Relaxed structures: TiIr

Hydrostatic pressure was applied to TiIr. The atoms and the lattice relaxed at each pressure.

TiIr (Pm-3m), unstable to distortion according to a learned potential, relaxed in r2SCAN (VASP):
{"group": "Pm-3m", "cell": {"a": 3.107}, "sites": [["Ir", "1b", 0.5, 0.5, 0.5], ["Ti", "1a", 0, 0, 0]]}

TiIr (Pm-3m), unstable to distortion according to a learned potential, relaxed in PBEsol (GPAW):
{"group": "Pm-3m", "cell": {"a": 3.085}, "sites": [["Ir", "1b", 0.5, 0.5, 0.5], ["Ti", "1a", 0, 0, 0]]}

TiIr (Pm-3m), unstable to distortion according to a learned potential, relaxed in AM05 (VASP):
{"group": "Pm-3m", "cell": {"a": 3.078}, "sites": [["Ir", "1b", 0.5, 0.5, 0.5], ["Ti", "1a", 0, 0, 0]]}

TiIr (Pm-3m), unstable to distortion according to a learned potential, relaxed in r2SCAN+rVV10 (VASP):
{"group": "Pm-3m", "cell": {"a": 3.099}, "sites": [["Ir", "1b", 0.5, 0.5, 0.5], ["Ti", "1a", 0, 0, 0]]}

TiIr (Pm-3m), at 4 GPa, relaxed in r2SCAN (VASP):
{"group": "Pm-3m", "cell": {"a": 3.09}, "sites": [["Ir", "1b", 0.5, 0.5, 0.5], ["Ti", "1a", 0, 0, 0]]}

TiIr (Pm-3m), at 4 GPa, relaxed in PBEsol (GPAW):
{"group": "Pm-3m", "cell": {"a": 3.068}, "sites": [["Ir", "1b", 0.5, 0.5, 0.5], ["Ti", "1a", 0, 0, 0]]}

TiIr (Pm-3m), at 4 GPa, relaxed in AM05 (VASP):
{"group": "Pm-3m", "cell": {"a": 3.062}, "sites": [["Ir", "1b", 0.5, 0.5, 0.5], ["Ti", "1a", 0, 0, 0]]}

TiIr (Pm-3m), at 4 GPa, relaxed in r2SCAN+rVV10 (VASP):
{"group": "Pm-3m", "cell": {"a": 3.083}, "sites": [["Ir", "1b", 0.5, 0.5, 0.5], ["Ti", "1a", 0, 0, 0]]}

TiIr (Pm-3m), at 8 GPa, relaxed in r2SCAN (VASP):
{"group": "Pm-3m", "cell": {"a": 3.074}, "sites": [["Ir", "1b", 0.5, 0.5, 0.5], ["Ti", "1a", 0, 0, 0]]}

TiIr (Pm-3m), at 8 GPa, relaxed in PBEsol (GPAW):
{"group": "Pm-3m", "cell": {"a": 3.053}, "sites": [["Ir", "1b", 0.5, 0.5, 0.5], ["Ti", "1a", 0, 0, 0]]}

TiIr (Pm-3m), at 8 GPa, relaxed in AM05 (VASP):
{"group": "Pm-3m", "cell": {"a": 3.046}, "sites": [["Ir", "1b", 0.5, 0.5, 0.5], ["Ti", "1a", 0, 0, 0]]}

TiIr (Pm-3m), at 8 GPa, relaxed in r2SCAN+rVV10 (VASP):
{"group": "Pm-3m", "cell": {"a": 3.068}, "sites": [["Ir", "1b", 0.5, 0.5, 0.5], ["Ti", "1a", 0, 0, 0]]}

TiIr (Pm-3m), at 12 GPa, relaxed in r2SCAN (VASP):
{"group": "Pm-3m", "cell": {"a": 3.059}, "sites": [["Ir", "1b", 0.5, 0.5, 0.5], ["Ti", "1a", 0, 0, 0]]}

TiIr (Pm-3m), at 12 GPa, relaxed in PBEsol (GPAW):
{"group": "Pm-3m", "cell": {"a": 3.038}, "sites": [["Ir", "1b", 0.5, 0.5, 0.5], ["Ti", "1a", 0, 0, 0]]}

TiIr (Pm-3m), at 12 GPa, relaxed in AM05 (VASP):
{"group": "Pm-3m", "cell": {"a": 3.032}, "sites": [["Ir", "1b", 0.5, 0.5, 0.5], ["Ti", "1a", 0, 0, 0]]}

TiIr (Pm-3m), at 12 GPa, relaxed in r2SCAN+rVV10 (VASP):
{"group": "Pm-3m", "cell": {"a": 3.053}, "sites": [["Ir", "1b", 0.5, 0.5, 0.5], ["Ti", "1a", 0, 0, 0]]}
